Tetragonal Fe2CuCo2NiCdGa from first principles

This crystal was built from Fe2IrCo2NiGa2 (P-4m2) by replacing Ir by Cu, then making a 2 + 2 superlattice of Ga and Cd (001) planes.

Our DFT code relaxed the cell in PBEsol, with our DFT code's soft PAW datasets, plane waves to 420 eV, Gaussian smearing of 0.1 eV. That geometry also served for r2SCAN (VASP). A copy was also relaxed with the machine-learned potential SevenNet-l3i5.

Computing times, on virtual CPUs of a shared AMD EPYC server
Method | k-points | One run
PBEsol (our DFT code) | 8×8×2 | 3.6 min on 1 CPU
r2SCAN (VASP) | 8×8×2 | not given
SevenNet-l3i5 | n/a | under 1 s on 1 CPU
PBEsol+DMFT (w2dynamics) | 10×10×4 | not given
One run is the wall time to compute the 16-atom cell from scratch, at fixed geometry with those k-points, plus any analysis of its bands, orbitals and charges, which differs between methods. DMFT's k-points and times are for primitive cells, which can have fewer atoms, and one run covers its bands and all the iterations of its loop.

Bulk Fe2CuCo2NiCdGa (2 + 2 superlattice) was computed with parallel spins. At its relaxed geometry under PBEsol, one antiparallel start ends about 30 meV per magnetic atom higher, and no other order was tried. The k-mesh alone can make changes of about 3% in the density of states, so its trend here is hardly resolved.

The crystal is tetragonal, P-4m2 (No. 115), with a = 3.791 Å, c = 13.469 Å. Its sites are Fe 2g (0, 1/2, 0.1175), 2g (1/2, 0, 0.3784); Co 1a (0, 0, 0), 1d (0, 0, 1/2), 2f (1/2, 1/2, 0.2319); Ni 1b (1/2, 1/2, 0), 1c (1/2, 1/2, 1/2); Cd 2g (0, 1/2, 0.3678); Ga 2g (1/2, 0, 0.1165); Cu 2e (0, 0, 0.2387).

Property | PBEsol | SevenNet-l3i5 | r2SCAN
Formation energy (eV/atom) | 0.039 | −0.001 | n/a
Spin moment per atom (μB) | 1.00 | n/a | 1.18
Volume per atom (Å³) | 12.10 | 12.69 | n/a
Bulk modulus (GPa) | n/a | 145 | n/a

It has no band gap in PBEsol, and the states at the Fermi level are mainly Fe d and Co d. The hybrid HSE06 in our DFT code has no result, as it relaxes the crystal to another structure. The hybrid HSE03 in our DFT code has no result, as it relaxes the crystal to another structure. Dynamical mean-field theory (PBEsol+DMFT in w2dynamics; U = 7.3 eV and J = 0.88 eV on Co d; U = 6.6 eV and J = 0.82 eV on Fe d; U = 8.5 eV and J = 0.93 eV on Ni d) describes the paramagnet at 600 K. Such results depend on U and J. The paramagnet is a bad metal, in which d electrons of Fe scatter too strongly to form quasiparticles, so it has no mass enhancement. It has unscreened d moments of up to 2.4 μB.

At 0 K, SevenNet-l3i5 finds no imaginary vibration in a supercell of 64 atoms. In PBEsol it is unstable against its elements.